Computed properties of HfVCSi (R3m)

HfVCSi was derived from HfMoCSi (R3m; itself made from TaC by substitution) by replacing Mo by V.

Method
We optimised the atoms and lattice with plane-wave PBEsol, keeping the symmetry. For comparison we relaxed it with the machine-learned potential PET-OMat-S.

Computing times, on virtual CPUs of a shared Intel Xeon (Granite Rapids) server
Method | k-points | One run
PBEsol | 13×13×13 | 4.3 min on 2 CPUs
PET-OMat-S | n/a | under 1 s on 1 CPU
One run is the wall time to compute the 4-atom cell from scratch, at fixed geometry with those k-points, plus any analysis of its bands, orbitals and charges, which differs between methods.

A machine-learned potential finds that this structure, once disturbed, distorts and gains at least 21 meV per atom. The density of states is a broadened average over interpolated bands, and can be 20% or more from the value at the Fermi level itself. The formation energy's elemental references include diamond-cubic C. The Fermi velocity is from interpolated bands, which at times puts it 10 to 20% too low. The spins were started parallel, and another order may lie lower.

Structure
data_HfVCSi
_symmetry_space_group_name_H-M 'R3m'
_symmetry_Int_Tables_number 160
_cell_length_a 3.079
_cell_length_b 3.079
_cell_length_c 19.383
_cell_angle_alpha 90
_cell_angle_beta 90
_cell_angle_gamma 120
loop_
_atom_site_label
_atom_site_fract_x
_atom_site_fract_y
_atom_site_fract_z
C1 0 0 0.2579
Si1 0 0 0.7419
V1 0 0 0.9774
Hf1 0 0 0.5229

Properties
Formation energy (eV/atom): PBEsol gives −0.546, PET-OMat-S gives −0.523
Spin moment per atom (μB): PBEsol gives 0.09
Volume per atom (Å³): PBEsol gives 13.27, PET-OMat-S gives 13.63
Bulk modulus (GPa): PET-OMat-S gives 163
Density of states at E_F (states/eV per atom): PBEsol gives 0.71
Mean Fermi velocity (10⁵ m/s): PBEsol gives 2.8

It has no band gap in PBEsol, and the states at the Fermi level are mainly V d and Hf d.

Stability
At 0 K, PET-OMat-S finds it unstable, with imaginary vibration in a supercell of 16 atoms (down to 131i cm⁻¹).